Relaxed structures: YAgS2

In YAgS2, a fraction x of the Ag atoms was replaced by Au. Every composition used one cell of 8 atoms with 2 of these sites, and the atoms and the lattice relaxed.

YAgS2 (P2/m), relaxed in vdW-DF2 (VASP):
{"group": "P2/m", "cell": {"a": 7.048, "b": 4.102, "c": 7.146, "beta": 90.81}, "sites": [["Ag", "2m", 0.4548, 0, 0.2254], ["S", "2m", 0.2032, 0, 0.6698], ["S", "2n", 0.2149, 0.5, 0.17], ["Y", "1a", 0, 0, 0], ["Y", "1f", 0, 0.5, 0.5]]}

YAgS2 (P2/m), relaxed in r2SCAN+D3(BJ) (our DFT code):
{"group": "P2/m", "cell": {"a": 6.539, "b": 4.019, "c": 6.879, "beta": 95.92}, "sites": [["Ag", "2m", 0.4394, 0, 0.7684], ["S", "2m", 0.2214, 0, 0.3574], ["S", "2n", 0.2297, 0.5, 0.8593], ["Y", "1a", 0, 0, 0], ["Y", "1f", 0, 0.5, 0.5]]}

YAgS2 (P2/m), relaxed in HSE06 (our DFT code):
{"group": "P2/m", "cell": {"a": 6.702, "b": 4.029, "c": 6.964, "beta": 91.69}, "sites": [["Ag", "2m", 0.4187, 0, 0.7103], ["S", "2m", 0.215, 0, 0.3404], ["S", "2n", 0.22, 0.5, 0.8407], ["Y", "1a", 0, 0, 0], ["Y", "1f", 0, 0.5, 0.5]]}

YAgS2 (P2/m), relaxed in HISS (our DFT code):
{"group": "P2/m", "cell": {"a": 6.718, "b": 4.019, "c": 6.953, "beta": 92.18}, "sites": [["Ag", "2m", 0.4259, 0, 0.7214], ["S", "2m", 0.2137, 0, 0.3425], ["S", "2n", 0.2197, 0.5, 0.8419], ["Y", "1a", 0, 0, 0], ["Y", "1f", 0, 0.5, 0.5]]}

Y2AgAuS4 (Pm), unstable to distortion according to a learned potential, relaxed in PBEsol (our DFT code):
{"group": "Pm", "cell": {"a": 6.438, "b": 4.032, "c": 6.956, "beta": 93.2}, "sites": [["Ag", "1a", 0.5937, 0, 0.6599], ["Au", "1a", 0.4174, 0, 0.2526], ["S", "1a", 0.2178, 0, 0.6976], ["S", "1a", 0.7824, 0, 0.3381], ["S", "1b", 0.223, 0.5, 0.1886], ["S", "1b", 0.7675, 0.5, 0.8345], ["Y", "1a", 0.9917, 0, 0.0074], ["Y", "1b", 0.0067, 0.5, 0.5214]]}

Y2AgAuS4 (Pm), unstable to distortion according to a learned potential, relaxed in r2SCAN+D3(BJ) (our DFT code):
{"group": "Pm", "cell": {"a": 6.559, "b": 4.034, "c": 6.976, "beta": 93.01}, "sites": [["Ag", "1a", 0.5845, 0, 0.6629], ["Au", "1a", 0.428, 0, 0.2435], ["S", "1a", 0.2133, 0, 0.6963], ["S", "1a", 0.7837, 0, 0.3385], ["S", "1b", 0.223, 0.5, 0.1905], ["S", "1b", 0.7695, 0.5, 0.8373], ["Y", "1a", 0.9935, 0, 0.0092], ["Y", "1b", 0.0044, 0.5, 0.5219]]}

Y2AgAuS4 (Pm), unstable to distortion according to a learned potential, relaxed in HSE06 (our DFT code):
{"group": "Pm", "cell": {"a": 6.649, "b": 4.041, "c": 7.034, "beta": 93.33}, "sites": [["Ag", "1a", 0.5805, 0, 0.6702], ["Au", "1a", 0.4308, 0, 0.246], ["S", "1a", 0.2093, 0, 0.6941], ["S", "1a", 0.784, 0, 0.3362], ["S", "1b", 0.2194, 0.5, 0.1924], ["S", "1b", 0.7774, 0.5, 0.8334], ["Y", "1a", 0.996, 0, 0.0083], ["Y", "1b", 0.0026, 0.5, 0.5194]]}

Y2AgAuS4 (Pm), unstable to distortion according to a learned potential, relaxed in HISS (our DFT code):
{"group": "Pm", "cell": {"a": 6.673, "b": 4.027, "c": 7.022, "beta": 93.24}, "sites": [["Ag", "1a", 0.5762, 0, 0.6778], ["Au", "1a", 0.4349, 0, 0.2446], ["S", "1a", 0.2072, 0, 0.6925], ["S", "1a", 0.7845, 0, 0.3354], ["S", "1b", 0.2198, 0.5, 0.1916], ["S", "1b", 0.7788, 0.5, 0.8325], ["Y", "1a", 0.9963, 0, 0.0084], ["Y", "1b", 0.0023, 0.5, 0.5173]]}

YAuS2 (P2/m), unstable to distortion according to a learned potential, relaxed in vdW-DF2 (VASP) (doubtful: it relaxed to a cell whose proportions differ from the given one's by over 8%):
{"group": "P2/m", "cell": {"a": 7.093, "b": 4.101, "c": 7.244, "beta": 97.45}, "sites": [["Au", "2m", 0.4581, 0, 0.2261], ["S", "2m", 0.1984, 0, 0.6943], ["S", "2n", 0.2132, 0.5, 0.1974], ["Y", "1a", 0, 0, 0], ["Y", "1f", 0, 0.5, 0.5]]}

YAuS2 (P2/m), unstable to distortion according to a learned potential, relaxed in r2SCAN+D3(BJ) (our DFT code):
{"group": "P2/m", "cell": {"a": 6.37, "b": 4.077, "c": 7.045, "beta": 90.7}, "sites": [["Au", "2m", 0.4385, 0, 0.7913], ["S", "2m", 0.2144, 0, 0.3362], ["S", "2n", 0.2324, 0.5, 0.8356], ["Y", "1a", 0, 0, 0], ["Y", "1f", 0, 0.5, 0.5]]}

YAuS2 (P2/m), unstable to distortion according to a learned potential, relaxed in HSE06 (our DFT code):
{"group": "P2/m", "cell": {"a": 6.584, "b": 4.059, "c": 7.114, "beta": 93.61}, "sites": [["Au", "2m", 0.4404, 0, 0.2162], ["S", "2m", 0.2066, 0, 0.6808], ["S", "2n", 0.2258, 0.5, 0.1815], ["Y", "1a", 0, 0, 0], ["Y", "1f", 0, 0.5, 0.5]]}

YAuS2 (P2/m), unstable to distortion according to a learned potential, relaxed in HISS (our DFT code):
{"group": "P2/m", "cell": {"a": 6.586, "b": 4.045, "c": 7.1, "beta": 93.57}, "sites": [["Au", "2m", 0.4412, 0, 0.2193], ["S", "2m", 0.2067, 0, 0.6809], ["S", "2n", 0.2253, 0.5, 0.1814], ["Y", "1a", 0, 0, 0], ["Y", "1f", 0, 0.5, 0.5]]}
